Trigonal Li2IrMoO6 from first principles

This crystal was modelled from Li2IrReO6 (R3; itself made from LiOsO3 by substitution) by replacing Re by Mo.

PBEsol: plane-wave DFT (VASP), gave the structure
PET-OMat-S: machine-learned potential, relaxed for itself
r2SCAN: meta-GGA DFT (VASP), at the PBEsol geometry

Computing times, on virtual CPUs of a shared server
Method | k-points | One run
PBEsol (VASP) | 8×8×8 | 3.5 min on 4 CPUs
r2SCAN (VASP) | 8×8×8 | 4 min on 8 CPUs
PET-OMat-S | n/a | under 1 s on 1 CPU
One run is the wall time to compute the 10-atom cell from scratch, at fixed geometry with those k-points, plus any analysis of its bands, orbitals and charges, which differs between methods.

The density of states is a broadened average over interpolated bands, and can be 20% or more from the value at the Fermi level itself. PBEsol often misses the gap of magnetic compounds like this one. The spins were started parallel, and another order may lie lower.

data_Li2IrMoO6
_symmetry_space_group_name_H-M 'R3'
_symmetry_Int_Tables_number 146
_cell_length_a 5.068
_cell_length_b 5.068
_cell_length_c 13.406
_cell_angle_alpha 90
_cell_angle_beta 90
_cell_angle_gamma 120
loop_
_atom_site_label
_atom_site_fract_x
_atom_site_fract_y
_atom_site_fract_z
Li1 0 0 0.7142
Li2 0 0 0.2146
O1 0.2852 0.3248 0.0846
O2 0.0003 0.3773 0.2543
Mo1 0 0 0.9991
Ir1 0 0 0.4997

Property | Method and value
Formation energy (eV/atom) | PBEsol gives −1.714
Spin moment per atom (μB) | PBEsol gives 0.09, r2SCAN gives 0.10
Volume per atom (Å³) | PBEsol gives 9.94, PET-OMat-S gives 10.24
Bulk modulus (GPa) | PET-OMat-S gives 153
Density of states at E_F (states/eV per atom) | PBEsol gives 0.48, r2SCAN gives 0.36

It has no band gap in PBEsol, and the states at the Fermi level are mainly Ir d and O p.

At 0 K, PET-OMat-S finds no imaginary vibration in a supercell of 80 atoms.